Relaxed structures: CsRb3Cd2Sn2

The amount of In in CsRb3Cd2Sn2 was varied, by putting it in place of one Cd atom in cells of 32 and 16 atoms. In each cell the atoms and the lattice relaxed.

CsRb3Cd2Sn2 (Pm), relaxed in PBEsol:
{"group": "Pm", "cell": {"a": 7.082, "b": 6.667, "c": 7.268, "beta": 105.75}, "sites": [["Cd", "2c", 0.4723, 0.2497, 0.8184], ["Cs", "1a", 0.006, 0, 0.9994], ["Rb", "1a", 0.6632, 0, 0.3369], ["Rb", "1b", 0.2919, 0.5, 0.2995], ["Rb", "1b", 0.9455, 0.5, 0.6357], ["Sn", "1a", 0.2291, 0, 0.5535], ["Sn", "1b", 0.726, 0.5, 0.0736]]}

In substituting for Cd in CsRb3Cd2Sn2 (Pm), 12.5% In, relaxed in r2SCAN:
32
Lattice="-5.17 -6.6122 -7.2992 5.173 -6.6377 7.3229 -9.0734 -0.01 7.2458" pbc="T T T"
Sn -4.559 -6.617 -3.236
In -3.395 -4.916 -1.369
Cd -3.383 -8.308 -1.303
Cs -14.135 -6.617 -0.041
Cs -6.996 -6.631 0.025
Sn -2.169 -3.298 0.531
Sn -2.165 -9.953 0.564
Rb -5.703 -9.943 2.208
Rb 1.418 -9.92 2.211
Rb -5.714 -3.325 2.179
Rb 1.454 -3.338 2.238
Rb -3.014 -13.234 2.426
Rb -10.098 -6.616 2.4
Rb -2.99 -6.643 2.424
Sn -6.519 -6.625 4.043
Sn 0.588 -6.618 4.042
Rb -8.812 -9.948 4.618
Rb -1.687 -9.913 4.612
Rb -8.804 -3.315 4.577
Rb -1.665 -3.352 4.671
Cd -5.343 -11.616 5.939
Cd -5.347 -8.289 5.936
Cd 1.759 -8.288 5.917
Cd -5.351 -4.97 5.941
Cd -5.346 -1.668 5.93
Cd 1.776 -4.979 5.965
Cs -8.952 -6.65 7.299
Cs -1.824 -6.639 7.321
Sn -4.113 -9.953 7.787
Sn -4.117 -3.315 7.8
Rb -4.946 -6.643 9.703
Sn -1.352 -6.662 11.345

In substituting for Cd in CsRb3Cd2Sn2 (Pm), 12.5% In, relaxed in PBEsol:
32
Lattice="-5.1582 -6.4981 -7.1771 5.1617 -6.5201 7.1972 -8.971 -0.0077 7.0649" pbc="T T T"
Sn -4.585 -6.505 -3.212
In -3.37 -4.842 -1.352
Cd -3.361 -8.16 -1.297
Cs -14.033 -6.504 -0.102
Cs -6.968 -6.512 -0.004
Sn -2.093 -9.779 0.544
Sn -2.1 -3.236 0.522
Rb -5.61 -9.766 2.114
Rb 1.448 -9.749 2.148
Rb -5.622 -3.264 2.098
Rb 1.484 -3.28 2.18
Rb -10.044 -6.5 2.332
Rb -3.012 -13.002 2.378
Rb -2.984 -6.526 2.384
Sn -6.481 -6.508 3.911
Sn 0.553 -6.503 3.949
Rb -8.703 -9.77 4.484
Rb -1.641 -9.745 4.518
Rb -8.693 -3.257 4.452
Rb -1.624 -3.286 4.567
Cd -5.281 -11.41 5.802
Cd -5.284 -8.142 5.8
Cd 1.771 -8.133 5.813
Cd -5.287 -4.883 5.803
Cd -5.283 -1.635 5.794
Cd 1.786 -4.895 5.855
Cs -8.862 -6.528 7.112
Cs -1.808 -6.521 7.169
Sn -4.007 -9.777 7.63
Sn -4.009 -3.256 7.641
Rb -4.904 -6.526 9.517
Sn -1.326 -6.539 11.09

In substituting for Cd in CsRb3Cd2Sn2 (Pm), 25% In, relaxed in r2SCAN:
16
Lattice="5.1475 -0.0309 7.2989 -7.1213 6.6232 -0.0396 -7.1074 -6.6093 0.0126" pbc="T T T"
Cs -14.086 0.009 0.002
Cs -7.009 0 -0.002
Sn -9.279 -3.289 0.539
Sn -9.262 3.312 0.529
Rb -5.681 -3.301 2.22
Rb -5.706 3.282 2.208
Rb -10.108 0.021 2.379
Rb -3.01 -0.011 2.412
Sn -6.551 -0.005 4.016
Sn 0.593 -0.025 4.056
Rb -1.674 -3.339 4.64
Rb -1.713 3.31 4.627
Cd -5.375 -1.681 5.894
Cd -5.362 1.644 5.934
In 1.757 1.664 5.93
Cd 1.774 -1.693 6.004

In substituting for Cd in CsRb3Cd2Sn2 (Pm), 25% In, relaxed in PBEsol:
16
Lattice="5.1219 -0.0281 7.1459 -7.0635 6.5248 -0.0523 -7.0463 -6.5074 -0.008" pbc="T T T"
Cs -13.996 0.014 -0.041
Cs -6.972 0.005 -0.023
Sn -9.147 -3.231 0.52
Sn -9.138 3.264 0.51
Rb -5.592 -3.249 2.13
Rb -5.615 3.237 2.128
Rb -10.054 0.023 2.321
Rb -3.014 -0.011 2.377
Sn -6.529 -0.002 3.889
Sn 0.551 -0.027 3.939
Rb -1.627 -3.287 4.533
Rb -1.668 3.263 4.522
Cd -5.315 -1.639 5.76
Cd -5.306 1.62 5.792
In 1.756 1.63 5.807
Cd 1.771 -1.667 5.868
